Relaxed structures: NiAl

In NiAl, every Ni atom was replaced by Co, Pd or Pt. Each began in the structure of NiAl, and the atoms and the lattice relaxed within its symmetry.

NiAl (Pmmn), relaxed in HSE12s:
{"group": "Pmmn", "origin": 2, "cell": {"a": 2.752, "b": 3.481, "c": 5.093}, "sites": [["Al", "2a", 0.25, 0.25, 0.3335], ["Ni", "2a", 0.25, 0.25, 0.8498]]}

CoAl (Pmmn), spin-polarized, relaxed in PBEsol:
{"group": "Pmmn", "origin": 2, "cell": {"a": 2.644, "b": 3.572, "c": 5.013}, "sites": [["Al", "2a", 0.25, 0.25, 0.3428], ["Co", "2a", 0.25, 0.25, 0.8565]]}

CoAl (Pmmn), spin-polarized, relaxed in HSE06 (doubtful):
{"group": "Pmmn", "origin": 2, "cell": {"a": 2.827, "b": 3.523, "c": 5.273}, "sites": [["Al", "2a", 0.25, 0.25, 0.3495], ["Co", "2a", 0.25, 0.25, 0.8652]]}

PdAl (Pmmn), relaxed in PBEsol:
{"group": "Pmmn", "origin": 2, "cell": {"a": 2.989, "b": 3.662, "c": 5.335}, "sites": [["Al", "2a", 0.25, 0.25, 0.3432], ["Pd", "2a", 0.25, 0.25, 0.8374]]}

PdAl (Pmmn), relaxed in r2SCAN:
{"group": "Pmmn", "origin": 2, "cell": {"a": 3.003, "b": 3.644, "c": 5.385}, "sites": [["Al", "2a", 0.25, 0.25, 0.3454], ["Pd", "2a", 0.25, 0.25, 0.8362]]}

PtAl (Pmmn), relaxed in PBEsol:
{"group": "Pmmn", "origin": 2, "cell": {"a": 2.837, "b": 3.904, "c": 5.317}, "sites": [["Al", "2a", 0.25, 0.25, 0.3392], ["Pt", "2a", 0.25, 0.25, 0.8239]]}

PtAl (Pmmn), relaxed in r2SCAN:
{"group": "Pmmn", "origin": 2, "cell": {"a": 2.849, "b": 3.903, "c": 5.344}, "sites": [["Al", "2a", 0.25, 0.25, 0.3395], ["Pt", "2a", 0.25, 0.25, 0.8209]]}

PtAl (Pmmn), relaxed in HSE12s:
{"group": "Pmmn", "origin": 2, "cell": {"a": 2.812, "b": 3.937, "c": 5.325}, "sites": [["Al", "2a", 0.25, 0.25, 0.3369], ["Pt", "2a", 0.25, 0.25, 0.819]]}

PtAl (Pmmn), relaxed in HSE06:
{"group": "Pmmn", "origin": 2, "cell": {"a": 2.817, "b": 3.944, "c": 5.334}, "sites": [["Al", "2a", 0.25, 0.25, 0.337], ["Pt", "2a", 0.25, 0.25, 0.8192]]}

PdAl (Pmmn), held on the lattice of NiAl, relaxed in PBEsol:
{"group": "Pmmn", "origin": 2, "cell": {"a": 2.697, "b": 3.592, "c": 5.036}, "sites": [["Al", "2a", 0.25, 0.25, 0.3507], ["Pd", "2a", 0.25, 0.25, 0.8419]]}

PdAl (Pmmn), held on the lattice of NiAl, relaxed in r2SCAN:
{"group": "Pmmn", "origin": 2, "cell": {"a": 2.689, "b": 3.597, "c": 5.046}, "sites": [["Al", "2a", 0.25, 0.25, 0.3518], ["Pd", "2a", 0.25, 0.25, 0.8416]]}

PdAl (Pmmn), held on the lattice of NiAl, relaxed in HSE06:
{"group": "Pmmn", "origin": 2, "cell": {"a": 2.743, "b": 3.52, "c": 5.089}, "sites": [["Al", "2a", 0.25, 0.25, 0.3504], ["Pd", "2a", 0.25, 0.25, 0.8404]]}
